Magnetic moments of Eu2Zn3Si (Pmc21)

The starting structure is that of Eu2Zn3Ge (Pmc21), with Ge replaced by Si.

VASP relaxed the atoms and the lattice in PBE+U, with PBE PAW potentials (Si, Zn, Eu), a 520 eV cutoff, Gaussian smearing of 0.1 eV, U = 6 eV on Eu f and 6×4×4 k-points along the computed cell's own vectors. The spins are collinear and spin–orbit coupling is left out, so no moment has an orbital part. An atom's moment is the part within a sphere round it, so the atoms' moments needn't add up to the cell's. In a test, a search of spin orders like the one below ended with antiparallel spins for three in four known antiferromagnets, and with parallel ones for seven in eight ferromagnets.

Computing times, on virtual CPUs of a shared Intel Xeon server
Method | k-points | Work | Runs | Total CPU time
PBE+U (VASP) | 6×4×4 | 1 cell of 12 atoms, relaxed | 6 | 50 h
A total includes any relaxation, mostly from another method's geometry, and further runs for band edges, spin states, other properties or references, whose cells and meshes can differ.

The PBE+U formation energy is against the pure elements, each relaxed by the same method, and has no fitted corrections. In a test on known compounds, such values lay typically 0.05 eV per atom from measured enthalpies, and over 0.18 in one case of ten. It doesn't show whether the crystal is stable against other compounds.

The crystal is orthorhombic, Pmc21 (No. 26), with a = 4.552 Å, b = 7.806 Å, c = 7.547 Å. These and the sites are of the conventional cell, and the computed one has 12 atoms.

Element | Site | Position | Spin moment in PBE+U (μB)
Si | 2b | 1/2, 0.3419, 0.0570 | −0.03
Zn | 2a | 0, 0.1723, 0.0588 | 0.00
Zn | 2a | 0, 0.1601, 0.4527 | 0.02
Zn | 2b | 1/2, 0.3370, 0.4302 | 0.00
Eu | 2a | 0, 0.5512, 0.2479 | 6.74
Eu | 2b | 1/2, 0.0384, 0.7535 | 6.74

Property | Method and value
Net spin moment of the 12-atom cell | PBE+U gives 28.75 μB
Formation energy | PBE+U gives −0.337 eV/atom
Volume | PBE+U gives 22.35 Å³ per atom

In PBE+U the state given has parallel spins, and no gap or one of under 0.1 eV. Its spins started with sizes of 7 μB on Eu. The crystal was first relaxed from a start with parallel spins, and two other patterns of signs were then tried at that geometry. The first state is the one given. The nearest other had antiparallel spins that cancel, and lay within 1 meV per atom of Eu of it, above or below. So small a difference leaves the true order open. The relaxation kept the symmetry of the atoms and their starting spins. Any distortions of under 0.02 Å were then averaged out.